CdC2Se2 (Pc)

The starting structure is that of CdP4 (P2_1/c), with P replaced by equal parts of C and Se in one ordered arrangement.

How was it computed?
We optimised the atoms and lattice with plane-wave PBEsol in Quantum ESPRESSO, keeping the symmetry. For comparison we relaxed it with the machine-learned potential PET-OMAD-S.

Computing times, on virtual CPUs of a shared server
Method | k-points | One run
PBEsol (Quantum ESPRESSO) | 6×7×5 | 1.7 min on 8 CPUs
revTPSS (VASP) | 6×7×5 | not given
PET-OMAD-S | n/a | under 1 s on 1 CPU
One run is the wall time to compute the 10-atom cell from scratch, at fixed geometry with those k-points, plus any analysis of its bands, orbitals and charges, which differs between methods.

The density of states is a broadened average over interpolated bands, and can be 20% or more from the value at the Fermi level itself. The orbitals' densities at the program's own Fermi level add up to more than the PBEsol density of states. Two such values in three are over 10% too low, and some by half. The formation energy's elemental references include diamond-cubic C.

Where are the atoms?
The crystal is monoclinic (Pc). Its primitive cell in extended XYZ format, in Å:
10
Lattice="5.3177 0 -0.0806 0 4.6254 0 -1.3514 0 6.8954" pbc="T T T"
C 2.181 0.893 6.024
C 2.847 1.932 5.253
C 3.522 2.694 1.805
C 2.857 3.733 2.576
Se 1.648 2.784 4.02
Se 0.519 4.599 5.247
Se 1.195 0.026 1.8
Se 2.324 1.841 0.572
Cd 4.028 0.996 3.348
Cd 3.352 3.63 6.796

What does the calculation predict?
Method | Formation energy (eV/atom) | Volume per atom (Å³) | Bulk modulus (GPa) | Density of states at E_F (states/eV per atom)
PBEsol | 0.862 | 16.91 | n/a | 0.07
PET-OMAD-S | 0.845 | 16.79 | 63 | n/a

It has no band gap in PBEsol, and the states at the Fermi level are mainly Se p and C p.

What is known of its stability?
At 0 K, PET-OMAD-S finds no imaginary vibration in a supercell of 80 atoms. In PBEsol it is unstable against its elements.